Relaxed structures: NaInF4

In NaInF4, one In atom in 4 was replaced by Ca or Cd. All runs used one cell of 24 atoms, in which the atoms and the lattice relaxed.

Ca substituting for In in NaInF4 (R-3m), 1 in 4, spin-polarized, relaxed in PBEsol (VASP):
{"group": "R-3m", "cell": {"a": 7.651, "c": 18.347}, "sites": [["Ca", "3a", 0, 0, 0], ["F", "6c", 0, 0, 0.1214], ["F", "6c", 0, 0, 0.3684], ["F", "18h", 0.0024, 0.5012, 0.1125], ["F", "18h", 0.0119, 0.506, 0.3631], ["In", "9e", 0, 0.5, 0], ["Na", "3b", 0, 0, 0.5], ["Na", "9d", 0, 0.5, 0.5]]}

Cd substituting for In in NaInF4 (R-3m), 1 in 4, spin-polarized, relaxed in PBEsol (VASP):
{"group": "R-3m", "cell": {"a": 7.665, "c": 18.129}, "sites": [["Cd", "3a", 0, 0, 0], ["F", "6c", 0, 0, 0.1156], ["F", "6c", 0, 0, 0.3667], ["F", "18h", 0.0018, 0.5009, 0.8866], ["F", "18h", 0.0091, 0.5045, 0.3631], ["In", "9e", 0, 0.5, 0], ["Na", "3b", 0, 0, 0.5], ["Na", "9d", 0, 0.5, 0.5]]}
